Ta3Nb2W (Cmmm)

Ta3Nb2W was built from Nb5W (Cmmm) by replacing 60% of the Nb by Ta in an ordered pattern.

Method
We optimised the atoms and lattice with plane-wave r2SCAN in our DFT code, keeping the symmetry. For comparison we relaxed it with the hybrid HSE06 (our DFT code) and PBEsol (our DFT code).

Computing times, on virtual CPUs of a shared AMD EPYC server
Method | k-points | One run
r2SCAN (our DFT code) | 9×9×12 | 2.5 min on 1 CPU
r2SCAN (VASP) | 9×9×12 | not given
PBEsol (our DFT code) | 9×9×12 | 58 s on 1 CPU
revTPSS (VASP) | 9×9×12 | not given
r2SCAN-L (VASP) | 9×9×12 | not given
HSE06 (our DFT code) | 7×7×10 | 76 s on 6 CPUs
HSEsol (our DFT code) | 7×7×10 | 72 s on 6 CPUs
PBEsol+DMFT (w2dynamics) | 10×8×8 | not given
One run is the wall time to compute the 6-atom cell from scratch, at fixed geometry with those k-points, plus any analysis of its bands, orbitals and charges, which differs between methods. DMFT's k-points and times are for primitive cells, which can have fewer atoms, and one run covers its bands and all the iterations of its loop.

HSE06 tends to make a metal's bands too wide and its moments too large, so a GGA is often nearer to measurement. The density of states is a broadened average over interpolated bands, and can be 20% or more from the value at the Fermi level itself.

Structure
data_Ta3Nb2W
_symmetry_space_group_name_H-M 'Cmmm'
_symmetry_Int_Tables_number 65
_cell_length_a 4.641
_cell_length_b 13.951
_cell_length_c 3.263
_cell_angle_alpha 90
_cell_angle_beta 90
_cell_angle_gamma 90
loop_
_atom_site_label
_atom_site_fract_x
_atom_site_fract_y
_atom_site_fract_z
Ta1 0 0 0
Ta2 0 0.338 0
Nb1 0 0.1672 0.5
W1 0 0.5 0.5

Properties
Formation energy (eV/atom): r2SCAN gives −0.024, HSE06 gives −0.026, PBEsol gives −0.029
Volume per atom (Å³): r2SCAN gives 17.60, HSE06 gives 17.57, PBEsol gives 17.21
Bulk modulus (GPa): PBEsol gives 214
Density of states within 0.4 eV of E_F (states/eV per atom): r2SCAN gives 1.14, HSE06 gives 0.97, PBEsol gives 1.16
Shear modulus (GPa): PBEsol gives 60
Debye temperature from elasticity (K): PBEsol gives 264

It has no band gap in r2SCAN, and the states at the Fermi level are mainly Ta d and Nb d. It has none in HSE06 or HSEsol either. The machine-learned potential PET-OMAD-S disagrees on the shear modulus, giving 33 GPa. Dynamical mean-field theory (PBEsol+DMFT in w2dynamics; U = 3 eV and J = 0.48 eV on Nb d) describes the paramagnet at 600 K. Such results depend on U and J. The paramagnet is a Fermi liquid. It has a mass enhancement of 1.0 and no large unscreened d moment.

Stability
At 0 K, r2SCAN finds no imaginary vibration at the zone centre. Its r2SCAN energy of mixing from Nb5W and Ta5W in the Cmmm structure is −4 meV/atom.